Relaxed structures: K2PtCl4

One point defect at a time was put into K2PtCl4: Cl vacancy; K vacancy. The perfect cell has 28 atoms. Its lattice was held, and the atoms relaxed.

K2PtCl4 (P4/mmm), relaxed in r2SCAN+D3(BJ)-ATM (our DFT code):
{"group": "P4/mmm", "cell": {"a": 6.972, "c": 4.074}, "sites": [["Cl", "4j", 0.2347, 0.2347, 0], ["K", "2e", 0, 0.5, 0.5], ["Pt", "1a", 0, 0, 0]]}

K2PtCl4 (P4/mmm), relaxed in BLYP (SIESTA):
{"group": "P4/mmm", "cell": {"a": 7.21, "c": 4.324}, "sites": [["Cl", "4j", 0.2334, 0.2334, 0], ["K", "2e", 0, 0.5, 0.5], ["Pt", "1a", 0, 0, 0]]}

A neutral Cl vacancy in K2PtCl4 (P4/mmm), 28-atom cell, spin-polarized, relaxed in r2SCAN (our DFT code):
{"group": "Imm2", "cell": {"a": 9.946, "b": 16.51, "c": 9.946}, "sites": [["Cl", "2a", 0, 0, 0.24], ["Cl", "2a", 0, 0, 0.7747], ["Cl", "2b", 0, 0.5, 0.2486], ["Cl", "4c", 0.232, 0.5, 0.9869], ["Cl", "4c", 0.2332, 0, 0.0079], ["Cl", "4d", 0, 0.2507, 0.2308], ["Cl", "4d", 0, 0.2511, 0.7651], ["Cl", "8e", 0.2328, 0.2486, 0.9983], ["K", "8e", 0.2436, 0.1281, 0.253], ["K", "8e", 0.2461, 0.378, 0.2449], ["Pt", "2a", 0, 0, 0.0079], ["Pt", "2b", 0, 0.5, 0.0005], ["Pt", "4d", 0, 0.2499, 0.9979]]}

A neutral Cl vacancy in K2PtCl4 (P4/mmm), 28-atom cell, spin-polarized, relaxed in PBEsol (our DFT code):
{"group": "Imm2", "cell": {"a": 9.84, "b": 16.517, "c": 9.84}, "sites": [["Cl", "2a", 0, 0, 0.241], ["Cl", "2a", 0, 0, 0.7745], ["Cl", "2b", 0, 0.5, 0.249], ["Cl", "4c", 0.232, 0.5, 0.987], ["Cl", "4c", 0.2337, 0, 0.0081], ["Cl", "4d", 0, 0.2507, 0.231], ["Cl", "4d", 0, 0.2513, 0.7644], ["Cl", "8e", 0.2333, 0.2487, 0.998], ["K", "8e", 0.2437, 0.1279, 0.253], ["K", "8e", 0.246, 0.378, 0.2443], ["Pt", "2a", 0, 0, 0.0082], ["Pt", "2b", 0, 0.5, 0.0026], ["Pt", "4d", 0, 0.2501, 0.9976]]}

A neutral Cl vacancy in K2PtCl4 (P4/mmm), 28-atom cell, spin-polarized, relaxed in r2SCAN+D3(BJ)-ATM (our DFT code):
{"group": "Imm2", "cell": {"a": 9.86, "b": 16.298, "c": 9.86}, "sites": [["Cl", "2a", 0, 0, 0.2413], ["Cl", "2a", 0, 0, 0.7722], ["Cl", "2b", 0, 0.5, 0.2501], ["Cl", "4c", 0.2339, 0.5, 0.9877], ["Cl", "4c", 0.2352, 0, 0.0074], ["Cl", "4d", 0, 0.2504, 0.2327], ["Cl", "4d", 0, 0.2509, 0.7632], ["Cl", "8e", 0.2347, 0.2484, 0.9983], ["K", "8e", 0.2451, 0.1276, 0.2528], ["K", "8e", 0.2466, 0.3778, 0.245], ["Pt", "2a", 0, 0, 0.0074], ["Pt", "2b", 0, 0.5, 0.0002], ["Pt", "4d", 0, 0.2496, 0.9979]]}

A neutral Cl vacancy in K2PtCl4 (P4/mmm), 28-atom cell, spin-polarized, relaxed in BLYP (SIESTA):
{"group": "Imm2", "cell": {"a": 10.196, "b": 17.296, "c": 10.196}, "sites": [["Cl", "2a", 0, 0, 0.2421], ["Cl", "2a", 0, 0, 0.7754], ["Cl", "2b", 0, 0.5, 0.253], ["Cl", "4c", 0.2327, 0.5, 0.9848], ["Cl", "4c", 0.234, 0, 0.0105], ["Cl", "4d", 0, 0.2507, 0.2303], ["Cl", "4d", 0, 0.2532, 0.7633], ["Cl", "8e", 0.2335, 0.2491, 0.9974], ["K", "8e", 0.2416, 0.1284, 0.2533], ["K", "8e", 0.2452, 0.3784, 0.2444], ["Pt", "2a", 0, 0, 0.0095], ["Pt", "2b", 0, 0.5, 0.0018], ["Pt", "4d", 0, 0.2508, 0.9966]]}

A neutral K vacancy in K2PtCl4 (P4/mmm), 28-atom cell, spin-polarized, relaxed in r2SCAN (our DFT code):
{"group": "Fmmm", "cell": {"a": 14.066, "b": 14.066, "c": 16.51}, "sites": [["Cl", "32p", 0.1303, 0.1163, 0.374], ["Cl", "32p", 0.1389, 0.1161, 0.1268], ["K", "4b", 0, 0, 0.5], ["K", "8e", 0.25, 0.25, 0], ["K", "8f", 0.25, 0.25, 0.25], ["K", "8i", 0, 0, 0.2408], ["Pt", "16n", 0.2463, 0, 0.3732]]}

A neutral K vacancy in K2PtCl4 (P4/mmm), 28-atom cell, spin-polarized, relaxed in PBEsol (our DFT code):
{"group": "Fmmm", "cell": {"a": 13.916, "b": 13.916, "c": 16.517}, "sites": [["Cl", "32p", 0.1297, 0.1166, 0.3739], ["Cl", "32p", 0.1388, 0.1165, 0.1273], ["K", "4b", 0, 0, 0.5], ["K", "8e", 0.25, 0.25, 0], ["K", "8f", 0.25, 0.25, 0.25], ["K", "8i", 0, 0, 0.2409], ["Pt", "16n", 0.246, 0, 0.3728]]}

A neutral K vacancy in K2PtCl4 (P4/mmm), 28-atom cell, spin-polarized, relaxed in r2SCAN+D3(BJ)-ATM (our DFT code):
{"group": "Fmmm", "cell": {"a": 13.944, "b": 13.944, "c": 16.298}, "sites": [["Cl", "32p", 0.1301, 0.1172, 0.3739], ["Cl", "32p", 0.1368, 0.1169, 0.1255], ["K", "4b", 0, 0, 0.5], ["K", "8e", 0.25, 0.25, 0], ["K", "8f", 0.25, 0.25, 0.25], ["K", "8i", 0, 0, 0.2412], ["Pt", "16n", 0.2472, 0, 0.3739]]}

A neutral K vacancy in K2PtCl4 (P4/mmm), 28-atom cell, spin-polarized, relaxed in BLYP (SIESTA):
{"group": "Fmmm", "cell": {"a": 14.419, "b": 14.419, "c": 17.296}, "sites": [["Cl", "32p", 0.1295, 0.1166, 0.3747], ["Cl", "32p", 0.1394, 0.1167, 0.1287], ["K", "4b", 0, 0, 0.5], ["K", "8e", 0.25, 0.25, 0], ["K", "8f", 0.25, 0.25, 0.25], ["K", "8i", 0, 0, 0.2402], ["Pt", "16n", 0.2457, 0, 0.3729]]}
